Relaxed structures: MoSSe

Biaxial strain was applied to MoSSe in the (0001) plane. Positive strain is tensile. The atoms and the rest of the lattice relaxed, so that the only stress is the imposed one.

MoSSe (P-6m2), +1.2% biaxial strain in the (0001) plane, relaxed in PBE+D3(BJ) (GPAW):
{"group": "P-6m2", "cell": {"a": 3.248, "c": 12.332}, "sites": [["Mo", "1a", 0, 0, 0], ["Mo", "1f", "2/3", "1/3", 0.5], ["S", "2g", 0, 0, 0.3756], ["Se", "2i", "2/3", "1/3", 0.1366]]}

MoSSe (P-6m2), +2.4% biaxial strain in the (0001) plane, relaxed in PBE+D3(BJ) (GPAW):
{"group": "P-6m2", "cell": {"a": 3.286, "c": 12.279}, "sites": [["Mo", "1a", 0, 0, 0], ["Mo", "1f", "2/3", "1/3", 0.5], ["S", "2g", 0, 0, 0.376], ["Se", "2i", "2/3", "1/3", 0.136]]}

MoSSe (P-6m2), +3.6% biaxial strain in the (0001) plane, relaxed in PBE+D3(BJ) (GPAW):
{"group": "P-6m2", "cell": {"a": 3.325, "c": 12.228}, "sites": [["Mo", "1a", 0, 0, 0], ["Mo", "1f", "2/3", "1/3", 0.5], ["S", "2g", 0, 0, 0.3763], ["Se", "2i", "2/3", "1/3", 0.1355]]}

MoSSe (P-6m2), +3.6% biaxial strain in the (0001) plane, other dimensions held, relaxed in PBE+D3(BJ) (GPAW):
{"group": "P-6m2", "cell": {"a": 3.325, "c": 12.382}, "sites": [["Mo", "1a", 0, 0, 0], ["Mo", "1f", "2/3", "1/3", 0.5], ["S", "2g", 0, 0, 0.3777], ["Se", "2i", "2/3", "1/3", 0.134]]}
